Ti3ZrC2As2 (P3m1)

Ti3ZrC2As2 was derived from Ti3TaC2As2 (P3m1) by replacing Ta by Zr.

How was it computed?
r2SCAN: meta-GGA DFT (our DFT code), gave the structure
PBEsol: plane-wave DFT (our DFT code), relaxed for itself

Computing times, on virtual CPUs of a shared AMD EPYC server
Method | k-points | One run
r2SCAN (our DFT code) | 13×13×3 | 58 s on 1 CPU
PBEsol (our DFT code) | 13×13×3 | 37 s on 1 CPU
rSCAN (GPAW) | 13×13×3 | not given
TM (VASP) | 13×13×3 | not given
HSE06 (our DFT code) | 11×11×3 | 60 s on 6 CPUs
HSEsol+SOC (our DFT code) | 11×11×3 | 3.2 min on 16 CPUs
One run is the wall time to compute the 8-atom cell from scratch, at fixed geometry with those k-points, plus any analysis of its bands, orbitals and charges, which differs between methods.

The formation energy's elemental references include diamond-cubic C. The resistivity is only the part that phonons cause in a perfect, ordered crystal, by the Boltzmann equation with harmonic phonons and no thermal expansion. In tests, half of 74 compounds measured 1.1 to 2 times r2SCAN's value, or 1.2 to 2.1 times PBEsol's, in part from their defects. A quarter measured more, carbides often several times as much, and a few about a third less than was computed. With a mean free path under about 3 nm a real metal's resistivity begins to saturate. That is left out, and may be why PBEsol puts titanium's and vanadium's about 25% high. Vanadium's is 60% high in r2SCAN, which makes its coupling too strong. The mean over directions is the inverse of the mean conductivity, and is near a polycrystal's value.

Where are the atoms?
The crystal is trigonal (P3m1). Its primitive cell in POSCAR format:
Ti3ZrC2As2
1.0
3.2867 0 0
-1.6433 2.8463 0
0 0 12.0421
C Ti As Zr
2 3 2 1
Direct
0.6667 0.3333 0.3998
0.6667 0.3333 0.9166
0 0 0.0085
0 0 0.306
0.3333 0.6667 0.4932
0 0 0.6411
0.3333 0.6667 0.1579
0.3333 0.6667 0.808

What does the calculation predict?
Formation energy (eV/atom): r2SCAN gives −1.049, PBEsol gives −0.982
Volume per atom (Å³): r2SCAN gives 14.08, PBEsol gives 13.67
Resistivity from phonons at 300 K (mean over directions), in μΩ cm: r2SCAN gives 59.5, PBEsol gives 38.3
Bulk modulus (GPa): PBEsol gives 177

It has no band gap in r2SCAN. It has none in HSE06 or HSEsol+SOC either.

What is known of its stability?
At 0 K, r2SCAN finds no imaginary vibration in a supercell of 400 atoms.